MgP2 (Pna21)

MgP2 was modelled from HgP2 (Pna21) by replacing Hg by Mg.

Method
Structure relaxed by r2SCAN in our DFT code. Also run on that structure: the hybrid HSE06 (VASP). Relaxed separately: PBEsol (our DFT code).

Computing times, on virtual CPUs of a shared AMD EPYC server
Method | k-points | One run
r2SCAN (our DFT code) | 3×5×5 | 47 s on 1 CPU
PBEsol (our DFT code) | 3×5×5 | 23 s on 1 CPU
TASK (GPAW) | 3×5×5 | not given
MS-PBEl (VASP) | 3×5×5 | not given
HSE06 (VASP) | 2×3×3 | not given
DD-RSH-CAM (our DFT code) | 2×3×3 | 52 s on 1 CPU
One run is the wall time to compute the 12-atom cell from scratch, at fixed geometry with those k-points, plus any analysis of its bands, orbitals and charges, which differs between methods. One run of DD-RSH-CAM (our DFT code) leaves out the run for its permittivity.

The formation energy's elemental references include orthorhombic P. For the thermal conductivity, force constants were fitted to randomly displaced supercells, with k-meshes of their own, for the phonons' Boltzmann equation with three-phonon, four-phonon and isotope scattering. The crystal is perfect, ordered and at its 0 K volume, and conduction and scattering by electrons are left out. With r2SCAN or PBEsol, half of about 90 measured crystals came within a fifth and nine in ten within a factor of 2, not counting the softest and most anharmonic, for which no value is given. A learned potential lacks long-range dipole forces, and is typically 10 to 25% from DFT.

Structure
data_MgP2
_symmetry_space_group_name_H-M 'Pna21'
_symmetry_Int_Tables_number 33
_cell_length_a 9.848
_cell_length_b 5.37
_cell_length_c 5.242
_cell_angle_alpha 90
_cell_angle_beta 90
_cell_angle_gamma 90
loop_
_atom_site_label
_atom_site_fract_x
_atom_site_fract_y
_atom_site_fract_z
P1 0.0047 0.2724 0.8491
P2 0.378 0.0532 0.1493
Mg1 0.3519 0.398 0.4924

Stability
At 0 K, r2SCAN finds no imaginary vibration at the zone centre.

Properties
Property | Method and value
Band gap (eV) | r2SCAN gives 1.54, HSE06 gives 2.06, PBEsol gives 1.21
Formation energy (eV/atom) | r2SCAN gives −0.478, PBEsol gives −0.360
Volume per atom (Å³) | r2SCAN gives 23.10, PBEsol gives 22.90
Mean lattice thermal conductivity at 300 K (W/(m K)) | r2SCAN gives 12.5, PBEsol gives 9.0

In r2SCAN the gap is indirect; the valence edge is mainly P p.